Relaxed structures: Ba2IrO4

One point defect at a time was put into Ba2IrO4: O vacancy; Ba vacancy. The perfect cell has 28 atoms. Its lattice was held, and the atoms relaxed.

A neutral O vacancy in Ba2IrO4 (P4/mmm), 28-atom cell, spin-polarized, not the ground state, relaxed in r2SCAN:
{"group": "Imm2", "cell": {"a": 8.593, "b": 14.536, "c": 8.593}, "sites": [["Ba", "8e", 0.2302, 0.3709, 0.7535], ["Ba", "8e", 0.2398, 0.3731, 0.2425], ["Ir", "2a", 0, 0, 0.956], ["Ir", "2b", 0, 0.5, 0.9992], ["Ir", "4d", 0, 0.2417, 0.0024], ["O", "2a", 0, 0, 0.7434], ["O", "2b", 0, 0.5, 0.235], ["O", "2b", 0, 0.5, 0.7648], ["O", "4c", 0.1966, 0, 0.0413], ["O", "4c", 0.2224, 0.5, 0.997], ["O", "4d", 0, 0.2409, 0.2243], ["O", "4d", 0, 0.2465, 0.7784], ["O", "8e", 0.2225, 0.2454, 0.0015]]}

A neutral O vacancy in Ba2IrO4 (P4/mmm), 28-atom cell, spin-polarized, not the ground state, relaxed in PBEsol:
{"group": "Imm2", "cell": {"a": 8.487, "b": 14.331, "c": 8.487}, "sites": [["Ba", "8e", 0.2342, 0.3688, 0.7562], ["Ba", "8e", 0.2438, 0.371, 0.2396], ["Ir", "2a", 0, 0, 0.9586], ["Ir", "2b", 0, 0.5, 0.9996], ["Ir", "4d", 0, 0.2418, 0.0021], ["O", "2a", 0, 0, 0.7433], ["O", "2b", 0, 0.5, 0.229], ["O", "2b", 0, 0.5, 0.7711], ["O", "4c", 0.1984, 0, 0.042], ["O", "4c", 0.2275, 0.5, 0.9968], ["O", "4d", 0, 0.2413, 0.2279], ["O", "4d", 0, 0.247, 0.7741], ["O", "8e", 0.2265, 0.2449, 0.0013]]}

A neutral Ba vacancy in Ba2IrO4 (P4/mmm), 28-atom cell, spin-polarized, not the ground state, relaxed in r2SCAN:
{"group": "Fmmm", "cell": {"a": 12.152, "b": 12.152, "c": 14.536}, "sites": [["Ba", "4b", 0, 0, 0.5], ["Ba", "8e", 0.25, 0.25, 0], ["Ba", "8f", 0.25, 0.25, 0.25], ["Ba", "8i", 0, 0, 0.2328], ["Ir", "16n", 0.2455, 0, 0.3737], ["O", "32p", 0.1358, 0.1097, 0.3778], ["O", "32p", 0.1489, 0.1115, 0.1346]]}

A neutral Ba vacancy in Ba2IrO4 (P4/mmm), 28-atom cell, spin-polarized, not the ground state, relaxed in PBEsol:
{"group": "Fmmm", "cell": {"a": 12.002, "b": 12.002, "c": 14.331}, "sites": [["Ba", "4b", 0, 0, 0.5], ["Ba", "8e", 0.25, 0.25, 0], ["Ba", "8f", 0.25, 0.25, 0.25], ["Ba", "8i", 0, 0, 0.2331], ["Ir", "16n", 0.2457, 0, 0.3737], ["O", "32p", 0.1347, 0.1111, 0.3775], ["O", "32p", 0.1474, 0.1128, 0.1341]]}
